Relaxed structures: La6UO12

One point defect at a time was put into La6UO12: La vacancy; H interstitial. The perfect cell has 38 atoms. In each cell the atoms and the lattice relaxed.

La6UO12 (R-3), relaxed in PBEsol:
{"group": "R-3", "cell": {"a": 10.389, "c": 9.909}, "sites": [["La", "18f", 0.044, 0.2537, 0.6464], ["O", "18f", 0.0358, 0.2259, 0.403], ["O", "18f", 0.0407, 0.1907, 0.8937], ["U", "3a", 0, 0, 0]]}

A neutral La vacancy in La6UO12 (R-3), 38-atom cell, spin-polarized, relaxed in PBEsol:
37
Lattice="0.0164 -6.0178 -6.5919 5.2586 -3.0715 6.6358 -5.1341 -2.9805 6.579" pbc="T T T"
O 2.285 -6.398 -2.591
O -0.623 -3.793 -2.585
O 0.898 -8.065 -0.673
O 1.436 -4.341 -0.68
O -1.982 -5.661 -0.28
La -1.491 -7.878 -0.179
La 2.508 -6.465 -0.159
La -0.748 -3.679 -0.184
O 3.504 -8.653 0.894
O -3.924 -7.652 1.024
O 0.577 -1.778 1.034
O 1.708 -6.193 2.144
O -1.153 -7.413 2.275
O -0.527 -4.283 2.276
La 3.588 -4.976 3.136
La -2.741 -3.478 3.142
La -0.651 -9.688 3.163
U 0.03 -5.996 3.308
La -3.502 -7.196 3.453
La 0.893 -2.312 3.481
O -1.276 -2.021 4.08
O -1.782 -5.62 4.329
O 1.288 -4.641 4.379
O 0.427 -7.612 4.458
O -0.356 -10.272 5.539
O 4.04 -4.423 5.574
O -3.396 -3.377 5.556
U 5.244 -3.066 6.619
La 0.971 -8.393 6.717
La -2.31 -5.615 6.786
La 1.677 -4.112 6.776
O -1.224 -7.716 7.307
O 2.251 -6.393 7.302
O -0.738 -3.905 7.285
O 1.255 -4.724 9.059
O -2.059 -5.701 9.198
O 0.87 -8.177 9.256

A neutral La vacancy in La6UO12 (R-3), 38-atom cell, spin-polarized, relaxed in r2SCAN:
37
Lattice="0.012 -6.0585 -6.6418 5.3173 -3.1138 6.7093 -5.1676 -3.0132 6.6368" pbc="T T T"
O 2.325 -6.431 -2.605
O -0.721 -3.925 -2.64
O 0.927 -8.117 -0.665
O 1.416 -4.349 -0.68
O -1.981 -5.714 -0.269
La -1.482 -7.923 -0.19
La 2.529 -6.494 -0.154
La -0.757 -3.717 -0.133
O 3.562 -8.731 0.908
O -3.954 -7.731 1.04
O 0.564 -1.787 1.058
O 1.734 -6.235 2.171
O -1.14 -7.483 2.328
O -0.524 -4.345 2.312
La 3.652 -4.972 3.144
La -0.662 -9.788 3.216
La -2.735 -3.557 3.222
U 0.065 -6.06 3.358
La -3.502 -7.264 3.477
La 0.891 -2.311 3.522
O -1.298 -2.021 4.146
O -1.754 -5.681 4.394
O 1.316 -4.672 4.427
O 0.482 -7.661 4.522
O -0.319 -10.378 5.59
O 4.111 -4.483 5.626
O -3.427 -3.432 5.621
La 0.983 -8.47 6.833
La 1.725 -4.125 6.793
La -2.324 -5.679 6.859
O -0.735 -3.914 7.35
O -1.208 -7.784 7.364
O 2.261 -6.406 7.446
O 1.216 -4.919 9.052
O -2.053 -5.741 9.274
O 0.883 -8.316 9.39
U 0.14 -6.122 13.327

A neutral H interstitial in La6UO12 (R-3), 38-atom cell, spin-polarized, relaxed in PBEsol:
39
Lattice="-0.0102 -6.0182 -6.6345 5.2208 -2.9527 6.5913 -5.2348 -2.9725 6.5932" pbc="T T T"
O -1.33 -7.738 -2.673
O 2.124 -6.418 -2.655
O -0.778 -4.027 -2.681
H 0.416 -7.089 -1.302
O 0.671 -7.842 -0.715
O -2.165 -5.705 -0.745
O 1.404 -4.332 -0.746
La -0.834 -3.752 -0.266
La -1.757 -7.933 -0.199
La 2.563 -6.361 -0.209
O 3.373 -8.623 0.933
O -4.016 -7.674 0.968
O 0.584 -1.811 0.963
O -1.244 -7.415 2.189
O 1.837 -6.353 2.188
O -0.571 -4.278 2.169
La -0.878 -9.732 3.021
La 3.702 -4.886 3.058
La -2.781 -3.419 3.06
U 0.007 -6.017 3.223
La 0.86 -2.375 3.279
La 2.804 -8.591 3.406
La -3.655 -7.149 3.42
O 0.598 -7.725 4.283
O -1.792 -5.648 4.27
O 1.188 -4.597 4.298
O -0.581 -10.228 5.453
O 3.984 -4.359 5.472
O -3.457 -3.382 5.475
U 5.2 -2.997 6.532
La 0.891 -8.235 6.723
La -2.408 -5.584 6.681
La 1.563 -4.118 6.739
O -1.324 -7.66 7.21
O 2.186 -6.263 7.209
O -0.779 -3.943 7.199
O 0.822 -7.997 9.141
O -2.175 -5.659 9.107
O 1.369 -4.266 9.147

A neutral H interstitial in La6UO12 (R-3), 38-atom cell, spin-polarized, relaxed in r2SCAN:
39
Lattice="-0.0108 -6.0686 -6.6906 5.2674 -2.9777 6.6478 -5.2851 -3.0005 6.6514" pbc="T T T"
O -1.337 -7.806 -2.71
O 2.145 -6.464 -2.694
O -0.789 -4.073 -2.721
H 0.407 -7.151 -1.281
O -2.19 -5.761 -0.756
O 1.413 -4.364 -0.759
O 0.675 -7.898 -0.72
La -0.843 -3.78 -0.279
La -1.786 -8.008 -0.205
La 2.597 -6.416 -0.222
O 3.374 -8.684 0.948
O -4.034 -7.727 0.99
O 0.587 -1.85 0.986
O -1.216 -7.455 2.214
O 1.808 -6.385 2.212
O -0.575 -4.363 2.188
La -0.89 -9.829 3.054
La 3.747 -4.923 3.092
La -2.816 -3.444 3.098
U 0.006 -6.066 3.252
La 0.87 -2.378 3.301
La 2.837 -8.675 3.426
La -3.702 -7.217 3.442
O 0.601 -7.741 4.318
O -1.769 -5.715 4.305
O 1.16 -4.654 4.333
O -0.587 -10.29 5.489
O 4 -4.412 5.505
O -3.468 -3.429 5.515
U 5.244 -3.023 6.586
La -2.44 -5.632 6.748
La 0.899 -8.314 6.792
La 1.581 -4.156 6.807
O -1.335 -7.734 7.274
O 2.208 -6.312 7.277
O -0.793 -3.981 7.261
O 0.831 -8.059 9.235
O -2.194 -5.718 9.199
O 1.371 -4.307 9.241
